Relaxed structures: NiHg4

Hydrostatic pressure was applied to NiHg4. The atoms and the lattice relaxed at each pressure.

NiHg4 (Im-3m), relaxed in r2SCAN (VASP):
{"group": "Im-3m", "cell": {"a": 6.098}, "sites": [["Hg", "8c", 0.25, 0.25, 0.25], ["Ni", "2a", 0, 0, 0]]}

NiHg4 (Im-3m), relaxed in LDA (VASP):
{"group": "Im-3m", "cell": {"a": 5.963}, "sites": [["Hg", "8c", 0.25, 0.25, 0.25], ["Ni", "2a", 0, 0, 0]]}

NiHg4 (Im-3m), relaxed in r2SCAN+rVV10 (VASP):
{"group": "Im-3m", "cell": {"a": 6.061}, "sites": [["Hg", "8c", 0.25, 0.25, 0.25], ["Ni", "2a", 0, 0, 0]]}

NiHg4 (Im-3m), relaxed in rev-vdW-DF2 (CP2K):
{"group": "Im-3m", "cell": {"a": 6.138}, "sites": [["Hg", "8c", 0.25, 0.25, 0.25], ["Ni", "2a", 0, 0, 0]]}

NiHg4 (Im-3m), at 1.5 GPa, relaxed in r2SCAN (VASP):
{"group": "Im-3m", "cell": {"a": 6.056}, "sites": [["Hg", "8c", 0.25, 0.25, 0.25], ["Ni", "2a", 0, 0, 0]]}

NiHg4 (Im-3m), at 1.5 GPa, relaxed in PBEsol (Quantum ESPRESSO):
{"group": "Im-3m", "cell": {"a": 5.983}, "sites": [["Hg", "8c", 0.25, 0.25, 0.25], ["Ni", "2a", 0, 0, 0]]}

NiHg4 (Im-3m), at 3 GPa, relaxed in r2SCAN (VASP):
{"group": "Im-3m", "cell": {"a": 6.018}, "sites": [["Hg", "8c", 0.25, 0.25, 0.25], ["Ni", "2a", 0, 0, 0]]}

NiHg4 (Im-3m), at 3 GPa, relaxed in PBEsol (Quantum ESPRESSO):
{"group": "Im-3m", "cell": {"a": 5.947}, "sites": [["Hg", "8c", 0.25, 0.25, 0.25], ["Ni", "2a", 0, 0, 0]]}

NiHg4 (Im-3m), at 4.5 GPa, relaxed in r2SCAN (VASP):
{"group": "Im-3m", "cell": {"a": 5.984}, "sites": [["Hg", "8c", 0.25, 0.25, 0.25], ["Ni", "2a", 0, 0, 0]]}

NiHg4 (Im-3m), at 4.5 GPa, relaxed in PBEsol (Quantum ESPRESSO):
{"group": "Im-3m", "cell": {"a": 5.916}, "sites": [["Hg", "8c", 0.25, 0.25, 0.25], ["Ni", "2a", 0, 0, 0]]}

NiHg4 (Im-3m), at 6 GPa, relaxed in r2SCAN (VASP):
{"group": "Im-3m", "cell": {"a": 5.954}, "sites": [["Hg", "8c", 0.25, 0.25, 0.25], ["Ni", "2a", 0, 0, 0]]}

NiHg4 (Im-3m), at 6 GPa, relaxed in PBEsol (Quantum ESPRESSO):
{"group": "Im-3m", "cell": {"a": 5.888}, "sites": [["Hg", "8c", 0.25, 0.25, 0.25], ["Ni", "2a", 0, 0, 0]]}

NiHg4 (Im-3m), at 6 GPa, relaxed in LDA (VASP):
{"group": "Im-3m", "cell": {"a": 5.848}, "sites": [["Hg", "8c", 0.25, 0.25, 0.25], ["Ni", "2a", 0, 0, 0]]}

NiHg4 (Im-3m), at 6 GPa, relaxed in r2SCAN+rVV10 (VASP):
{"group": "Im-3m", "cell": {"a": 5.927}, "sites": [["Hg", "8c", 0.25, 0.25, 0.25], ["Ni", "2a", 0, 0, 0]]}

NiHg4 (Im-3m), at 6 GPa, relaxed in rev-vdW-DF2 (CP2K):
{"group": "Im-3m", "cell": {"a": 5.984}, "sites": [["Hg", "8c", 0.25, 0.25, 0.25], ["Ni", "2a", 0, 0, 0]]}
